Crystal record: InGa2AlSe6 (C2/c)

The starting structure is a calculated one from the Alexandria database (agm004979443).

Method
We optimised the atoms and lattice with plane-wave r2SCAN in VASP, keeping the symmetry. We then ran the hybrid HSE06 (VASP) on the result. For comparison we relaxed it with PBEsol (VASP) and the machine-learned potential PET-OMat-S+D3(BJ).

Computing times, on virtual CPUs of a shared Intel Xeon server
Method | k-points | One run
r2SCAN (VASP) | 3×3×3 | not given
r2SCAN (GPAW) | 3×3×3 | 14 min on 8 CPUs
PBEsol (VASP) | 3×3×3 | not given
mBEEF (VASP) | 3×3×3 | not given
HSE06 (VASP) | 2×2×2 | not given
PET-OMat-S+D3(BJ) | n/a | under 1 s on 1 CPU
One run is the wall time to compute the 20-atom cell from scratch, at fixed geometry with those k-points, plus any analysis of its bands, orbitals and charges, which differs between methods.

Structure
Monoclinic, C2/c (No. 15), with a = 12.650 Å, b = 11.585 Å, c = 6.696 Å, β = 102.5°
Al 4e (0, 0.6009, 1/4)
Ga 8f (0.3095, 0.4074, 0.199)
Se 8f (0.1089, 0.4217, 0.116), 8f (0.3693, 0.2317, 0.380), 8f (0.1299, 0.0787, 0.113)
In 4e (0, 0.2361, 1/4)

Al has 6 Se at 2.53 to 2.75 Å; In has 6 Se at 2.69 to 2.81 Å; Ga has 4 Se at 2.38 to 2.48 Å.

Properties
Property | r2SCAN | HSE06 | PBEsol | PET-OMat-S+D3(BJ)
Band gap (eV) | 0.68 | 1.07 | 0.33 | n/a
Formation energy (eV/atom) | −0.700 | n/a | −0.553 | −0.561
Volume per atom (Å³) | 23.95 | n/a | 23.57 | 23.70
Bulk modulus (GPa) | n/a | n/a | 57 | 56
Harmonic-mean electron mass (m_e) | 0.115 | n/a | 0.088 | n/a
Harmonic-mean hole mass (m_e) | 0.29 | n/a | 0.35 | n/a
Shear modulus (GPa) | n/a | n/a | 24 | 25
Debye temperature from elasticity (K) | n/a | n/a | 246 | 251
Highest TO phonon at Γ (cm⁻¹) | n/a | n/a | 305 | 306

In r2SCAN the gap is direct; the valence edge is mainly Se p; the conduction edge is mainly Se p, Se s and Ga s.

Stability
At 0 K, PBEsol finds it unstable, with imaginary vibration at the zone centre (down to 36i cm⁻¹).